Relaxed structures: Pd4CuIn3

In Pd4CuIn3, a fraction x of the Cu atoms was replaced by Au. Every composition used one cell of 16 atoms with 2 of these sites, and the atoms and the lattice relaxed.

Pd4CuIn3 (P4/mmm), relaxed in PBEsol (VASP):
{"group": "P4/mmm", "cell": {"a": 3.195, "c": 12.587}, "sites": [["Cu", "1c", 0.5, 0.5, 0], ["In", "1d", 0.5, 0.5, 0.5], ["In", "2h", 0.5, 0.5, 0.2337], ["Pd", "2g", 0, 0, 0.1103], ["Pd", "2g", 0, 0, 0.3655]]}

Pd8CuAuIn6 (I4/mmm), relaxed in PBEsol (VASP):
{"group": "I4/mmm", "cell": {"a": 4.599, "c": 24.881}, "sites": [["Au", "2a", 0, 0, 0], ["Cu", "2b", 0, 0, 0.5], ["In", "4e", 0, 0, 0.1198], ["In", "4e", 0, 0, 0.2501], ["In", "4e", 0, 0, 0.3815], ["Pd", "8g", 0, 0.5, 0.0591], ["Pd", "8g", 0, 0.5, 0.1846]]}

Pd4AuIn3 (P4/mmm), relaxed in r2SCAN (VASP):
{"group": "P4/mmm", "cell": {"a": 3.311, "c": 12.531}, "sites": [["Au", "1c", 0.5, 0.5, 0], ["In", "1d", 0.5, 0.5, 0.5], ["In", "2h", 0.5, 0.5, 0.2424], ["Pd", "2g", 0, 0, 0.1263], ["Pd", "2g", 0, 0, 0.3728]]}

Pd4AuIn3 (P4/mmm), relaxed in PBEsol (VASP):
{"group": "P4/mmm", "cell": {"a": 3.285, "c": 12.421}, "sites": [["Au", "1c", 0.5, 0.5, 0], ["In", "1d", 0.5, 0.5, 0.5], ["In", "2h", 0.5, 0.5, 0.2421], ["Pd", "2g", 0, 0, 0.1248], ["Pd", "2g", 0, 0, 0.3722]]}
